Relaxed structures: MnWO4

One point defect at a time was put into MnWO4: O interstitial; Mn interstitial; H interstitial. The perfect cell has 36 atoms. Its lattice was held, and the atoms relaxed.

A neutral O interstitial in MnWO4 (Cmcm), 36-atom cell, spin-polarized, not the ground state, relaxed in HSE06 (doubtful: the result may have an error that comes from the set-up or the analysis):
37
Lattice="-2.9337 -4.4315 -6.7392 -2.9337 4.4315 -6.7392 5.8674 0 -6.7392" pbc="T T T"
Mn 0.07 0.057 -16.915
O 1.341 -0.273 -15.409
O -1.448 -0.305 -15.188
O -0.114 2.281 -13.926
Mn -0.017 0.201 -13.623
O 0.078 -2.036 -13.177
O 1.489 0.537 -12.264
O -1.425 0.431 -11.95
O -4.336 0.403 -11.84
W -2.879 1.447 -11.839
W 0.126 -3.015 -11.742
W 3.048 1.301 -11.748
O 1.654 -4.036 -11.643
O 3 2.658 -10.531
O 0.102 -1.899 -10.397
O -2.844 2.39 -10.375
Mn 0.502 0.124 -10.25
O 2.683 0.078 -10.164
O -2.842 -2.324 -9.882
O 0.067 2.12 -9.916
O 3.001 -2.543 -9.787
W 2.922 -1.142 -8.634
W -2.993 -1.277 -8.489
W 0.047 3.067 -8.455
O -1.577 -0.227 -8.355
O -1.402 4.115 -8.427
O 4.527 -0.37 -8.35
O 1.282 -0.239 -8.156
O -3.017 -2.337 -7.1
O 0.084 1.945 -7.083
Mn 0.02 0.039 -6.785
Mn -2.899 4.414 -6.747
O -0.028 -1.837 -6.452
O -2.694 2.389 -6.386
O -1.224 0.367 -5.279
O 1.611 0.371 -4.955
Mn 0.065 0.039 -3.378

A neutral O interstitial in MnWO4 (Cmcm), 36-atom cell, spin-polarized, not the ground state, relaxed in PBEsol (doubtful: the result may have an error that comes from the set-up or the analysis):
37
Lattice="-2.92 -4.351 -6.5577 -2.92 4.351 -6.5577 5.84 0 -6.5577" pbc="T T T"
Mn 0.093 0.059 -16.461
O 1.433 -0.24 -14.895
O -1.344 -0.2 -14.779
O -0.131 2.098 -13.531
Mn -0.013 0.194 -13.261
O 0.025 -1.843 -12.904
O 1.363 0.483 -11.954
O 1.576 -3.981 -11.488
W 0.087 -2.93 -11.507
O -4.361 0.305 -11.492
O -1.395 0.348 -11.534
W -2.876 1.36 -11.466
W 2.975 1.254 -11.445
O 2.968 2.567 -10.208
O 0.137 -1.886 -10.084
O -2.84 2.391 -10.034
O 2.586 0.04 -9.926
Mn 0.408 0.1 -9.917
O -2.83 -2.305 -9.657
O 0.112 2.071 -9.664
O 3.038 -2.456 -9.616
W 2.918 -1.127 -8.394
W -2.896 -1.257 -8.234
O -1.446 -0.204 -8.172
W 0.087 3.094 -8.23
O -1.396 4.126 -8.229
O 4.518 -0.298 -8.112
O 1.307 -0.223 -7.916
O -2.91 -2.341 -6.836
O 0.076 2.019 -6.828
Mn 0.018 0.044 -6.562
Mn -2.872 4.316 -6.561
O -0.013 -1.898 -6.3
O -2.748 2.354 -6.305
O -1.247 0.34 -5.078
O 1.54 0.37 -4.878
Mn 0.055 0.05 -3.298

A neutral O interstitial in MnWO4 (Cmcm), 36-atom cell, spin-polarized, not the ground state, relaxed in r2SCAN (doubtful: the result may have an error that comes from the set-up or the analysis):
37
Lattice="-2.935 -4.377 -6.6011 -2.935 4.377 -6.6011 5.87 0 -6.6011" pbc="T T T"
Mn 0.076 0.057 -16.568
O 1.389 -0.236 -15.04
O -1.417 -0.228 -14.909
O -0.145 2.218 -13.598
Mn -0.028 0.189 -13.35
Mn -5.811 -0.01 -13.204
O 0.052 -1.977 -12.977
O 1.453 0.5 -12.044
W 0.105 -2.998 -11.553
O -4.343 0.327 -11.566
O -1.391 0.359 -11.626
W -2.869 1.375 -11.551
O 1.629 -4.02 -11.49
W 3.02 1.27 -11.524
O 2.982 2.603 -10.281
O 0.112 -1.913 -10.168
O -2.851 2.363 -10.101
Mn 0.415 0.105 -10.009
O 2.63 0.067 -9.963
O -2.848 -2.288 -9.71
O 0.077 2.105 -9.746
O 3.035 -2.488 -9.638
W 2.929 -1.119 -8.445
W -2.946 -1.235 -8.303
W 0.056 3.087 -8.293
O -1.407 4.138 -8.272
O 4.533 -0.318 -8.164
O -1.506 -0.185 -8.228
O 1.279 -0.216 -7.992
O -2.95 -2.297 -6.899
O 0.087 1.999 -6.894
Mn 0.03 0.04 -6.612
O -0.013 -1.89 -6.33
O -2.697 2.36 -6.322
O -1.241 0.33 -5.13
O 1.574 0.333 -4.899
Mn 0.047 0.045 -3.309

A neutral Mn interstitial in MnWO4 (Cmcm), 36-atom cell, spin-polarized, not the ground state, relaxed in HSE06:
{"group": "C2", "cell": {"a": 14.7, "b": 8.863, "c": 8.936, "beta": 115.43}, "sites": [["Mn", "2a", 0, 0.3835, 0], ["Mn", "4c", 0.0841, 0.7566, 0.9168], ["Mn", "4c", 0.0853, 0.2397, 0.4175], ["Mn", "4c", 0.249, 0.7392, 0.749], ["O", "4c", 0.0721, 0.0041, 0.4342], ["O", "4c", 0.0743, 0.9917, 0.927], ["O", "4c", 0.0805, 0.2691, 0.6641], ["O", "4c", 0.0811, 0.7116, 0.1624], ["O", "4c", 0.0829, 0.7732, 0.67], ["O", "4c", 0.0876, 0.5015, 0.9123], ["O", "4c", 0.0937, 0.2124, 0.1849], ["O", "4c", 0.097, 0.4799, 0.4016], ["O", "4c", 0.2233, 0.5076, 0.768], ["O", "4c", 0.2354, 0.4803, 0.2619], ["O", "4c", 0.2482, 0.7714, 0.9988], ["O", "4c", 0.2493, 0.715, 0.4992], ["W", "2a", 0, 0.1004, 0], ["W", "2b", 0, 0.8889, 0.5], ["W", "4c", 0.1591, 0.3816, 0.8385], ["W", "4c", 0.1665, 0.5977, 0.3325]]}

A neutral Mn interstitial in MnWO4 (Cmcm), 36-atom cell, spin-polarized, not the ground state, relaxed in PBEsol:
{"group": "C2", "cell": {"a": 14.357, "b": 8.702, "c": 8.781, "beta": 114.31}, "sites": [["Mn", "2a", 0, 0.3824, 0], ["Mn", "4c", 0.0836, 0.7543, 0.9172], ["Mn", "4c", 0.0851, 0.2414, 0.4193], ["Mn", "4c", 0.2475, 0.7401, 0.7488], ["O", "4c", 0.0741, 0.0066, 0.4311], ["O", "4c", 0.0756, 0.9877, 0.9243], ["O", "4c", 0.0798, 0.2647, 0.6617], ["O", "4c", 0.081, 0.7184, 0.1617], ["O", "4c", 0.0837, 0.7687, 0.6723], ["O", "4c", 0.0861, 0.5048, 0.914], ["O", "4c", 0.0923, 0.2191, 0.1825], ["O", "4c", 0.0949, 0.4783, 0.4056], ["O", "4c", 0.2279, 0.5092, 0.7674], ["O", "4c", 0.2388, 0.4782, 0.2607], ["O", "4c", 0.2465, 0.7661, 0.9952], ["O", "4c", 0.249, 0.2175, 0.4969], ["W", "2a", 0, 0.1012, 0], ["W", "2b", 0, 0.8871, 0.5], ["W", "4c", 0.1601, 0.3793, 0.839], ["W", "4c", 0.1665, 0.5992, 0.3324]]}

A neutral Mn interstitial in MnWO4 (Cmcm), 36-atom cell, spin-polarized, not the ground state, relaxed in r2SCAN:
{"group": "C2", "cell": {"a": 14.448, "b": 8.754, "c": 8.833, "beta": 114.38}, "sites": [["Mn", "2a", 0, 0.3843, 0], ["Mn", "4c", 0.0841, 0.7565, 0.9173], ["Mn", "4c", 0.0855, 0.24, 0.4195], ["Mn", "4c", 0.2479, 0.7393, 0.7481], ["O", "4c", 0.0741, 0.003, 0.4323], ["O", "4c", 0.0761, 0.9922, 0.9244], ["O", "4c", 0.0805, 0.265, 0.6631], ["O", "4c", 0.081, 0.717, 0.1624], ["O", "4c", 0.0832, 0.7681, 0.6707], ["O", "4c", 0.0875, 0.5042, 0.9126], ["O", "4c", 0.0931, 0.2166, 0.1842], ["O", "4c", 0.0946, 0.4802, 0.4038], ["O", "4c", 0.2276, 0.5058, 0.7661], ["O", "4c", 0.2375, 0.4809, 0.2607], ["O", "4c", 0.2476, 0.7669, 0.9967], ["O", "4c", 0.2495, 0.7181, 0.5012], ["W", "2a", 0, 0.1024, 0], ["W", "2b", 0, 0.8857, 0.5], ["W", "4c", 0.1604, 0.379, 0.8384], ["W", "4c", 0.1661, 0.5999, 0.3326]]}

A neutral H interstitial in MnWO4 (Cmcm), 36-atom cell, spin-polarized, not the ground state, relaxed in HSE06:
37
Lattice="-2.9337 -4.4315 -6.7392 -2.9337 4.4315 -6.7392 5.8674 0 -6.7392" pbc="T T T"
Mn 0.067 0.038 -16.874
O 1.438 -0.291 -15.277
O -1.431 -0.259 -15.221
O 0.008 2.089 -13.812
Mn 0.075 -0.016 -13.598
O 2.923 2.332 -13.317
O 0.022 -2.098 -13.223
O -4.378 0.276 -11.854
O 1.447 0.275 -11.864
W 2.924 1.291 -11.915
O 1.484 -4.142 -11.791
W 0.012 -3.106 -11.798
O -1.427 0.295 -11.832
W -2.903 1.318 -11.84
O 2.99 2.342 -10.5
O -0.022 -2.06 -10.395
O -2.916 2.348 -10.425
Mn -0.007 0.031 -10.141
H -4.221 -2.207 -10.041
O 2.945 -2.297 -9.899
O 0.041 2.113 -9.875
O -3.274 -2.325 -9.801
W 2.955 -1.292 -8.469
O 1.489 -0.247 -8.463
W 0.025 3.15 -8.469
O -1.457 4.182 -8.482
O 4.443 -0.276 -8.449
O -1.384 -0.164 -8.401
W -2.834 -1.231 -8.272
O 0.035 2.14 -7.044
O -2.853 -2.349 -6.934
Mn -2.918 -4.42 -6.761
Mn 0.068 0.036 -6.775
O 0.051 -2.069 -6.502
O -1.457 0.291 -5.138
O 1.449 0.315 -5.051
Mn 0.034 -0.015 -3.377

A neutral H interstitial in MnWO4 (Cmcm), 36-atom cell, spin-polarized, not the ground state, relaxed in PBEsol:
37
Lattice="-2.92 -4.351 -6.5577 -2.92 4.351 -6.5577 5.84 0 -6.5577" pbc="T T T"
Mn 0.045 0.036 -16.441
O 1.407 -0.215 -14.908
O -1.387 -0.225 -14.809
O 0.017 2.034 -13.4
Mn 0.117 -0.017 -13.224
O 2.904 2.312 -13.002
O 0.036 -2.049 -12.915
W 2.911 1.23 -11.609
O 1.5 -4.119 -11.476
W 0.015 -3.074 -11.481
O -4.383 0.225 -11.54
O -1.397 0.239 -11.514
O 1.406 0.232 -11.504
W -2.889 1.264 -11.521
O 3.018 2.31 -10.187
O -0.022 -2.018 -10.065
O -2.898 2.303 -10.092
Mn -0.017 0.024 -9.862
H -4.234 -2.158 -9.806
O 2.926 -2.267 -9.685
O -3.251 -2.265 -9.555
O 0.044 2.059 -9.646
O -1.467 4.154 -8.257
W 2.938 -1.248 -8.245
O 1.453 -0.205 -8.23
O 4.439 -0.224 -8.226
O -1.369 -0.126 -8.158
W 0.029 3.116 -8.234
W -2.852 -1.158 -8.039
O 0.033 2.09 -6.799
O -2.838 -2.32 -6.717
Mn -2.9 -4.338 -6.588
Mn 0.063 0.034 -6.58
O 0.053 -2.022 -6.369
O -1.418 0.236 -4.976
O 1.419 0.271 -4.914
Mn 0.024 -0.017 -3.291

A neutral H interstitial in MnWO4 (Cmcm), 36-atom cell, spin-polarized, not the ground state, relaxed in r2SCAN:
37
Lattice="-2.935 -4.377 -6.6011 -2.935 4.377 -6.6011 5.87 0 -6.6011" pbc="T T T"
Mn 0.06 0.036 -16.536
O 1.434 -0.254 -14.973
O -1.422 -0.212 -14.908
O 0.01 2.076 -13.493
Mn 0.073 -0.017 -13.314
O 2.921 2.29 -13.083
O 0.025 -2.089 -12.993
W 2.92 1.242 -11.674
O 1.496 -4.139 -11.553
W 0.015 -3.099 -11.557
O -4.388 0.22 -11.611
O -1.416 0.245 -11.595
O 1.431 0.225 -11.608
W -2.906 1.266 -11.597
O 2.979 2.304 -10.255
O -2.917 2.297 -10.171
O -0.022 -2.05 -10.144
H -4.212 -2.148 -9.869
Mn -0.007 0.03 -9.931
O 2.946 -2.258 -9.738
O 0.038 2.101 -9.707
O -3.259 -2.264 -9.634
W 2.955 -1.249 -8.299
O 1.479 -0.202 -8.291
O 4.451 -0.227 -8.28
W 0.023 3.143 -8.292
O -1.47 4.176 -8.306
O -1.371 -0.116 -8.22
W -2.829 -1.183 -8.086
O 0.034 2.129 -6.856
O -2.852 -2.314 -6.747
Mn -2.92 -4.372 -6.626
Mn 0.073 0.039 -6.627
O 0.046 -2.057 -6.404
O -1.444 0.248 -5.015
O 1.443 0.266 -4.948
Mn 0.022 -0.015 -3.316
